Relaxed structures: YScAl2O6

Hydrostatic pressure was applied to YScAl2O6. The atoms and the lattice relaxed at each pressure.

YScAl2O6 (P21/c), at 2.5 GPa, relaxed in PBEsol (VASP):
{"group": "P2_1/c", "cell": {"a": 5.162, "b": 5.18, "c": 9.664, "beta": 120.63}, "sites": [["Al", "4e", 0.2802, 0.5089, 0.7544], ["O", "4e", 0.0362, 0.1594, 0.9039], ["O", "4e", 0.2616, 0.6392, 0.9169], ["O", "4e", 0.3929, 0.1766, 0.7384], ["Sc", "2c", 0, 0, 0.5], ["Y", "2b", 0.5, 0, 0]]}

YScAl2O6 (P21/c), at 5 GPa, relaxed in PBEsol (VASP):
{"group": "P2_1/c", "cell": {"a": 5.153, "b": 5.166, "c": 9.586, "beta": 120.91}, "sites": [["Al", "4e", 0.2805, 0.5059, 0.755], ["O", "4e", 0.0369, 0.159, 0.9038], ["O", "4e", 0.2624, 0.6388, 0.9181], ["O", "4e", 0.3926, 0.1737, 0.7381], ["Sc", "2c", 0, 0, 0.5], ["Y", "2b", 0.5, 0, 0]]}

YScAl2O6 (P21/c), at 7.5 GPa, relaxed in PBEsol (VASP):
{"group": "P2_1/c", "cell": {"a": 5.144, "b": 5.154, "c": 9.513, "beta": 121.17}, "sites": [["Al", "4e", 0.281, 0.5033, 0.7556], ["O", "4e", 0.0374, 0.1587, 0.9035], ["O", "4e", 0.2634, 0.6384, 0.9193], ["O", "4e", 0.3925, 0.1713, 0.7379], ["Sc", "2c", 0, 0, 0.5], ["Y", "2b", 0.5, 0, 0]]}
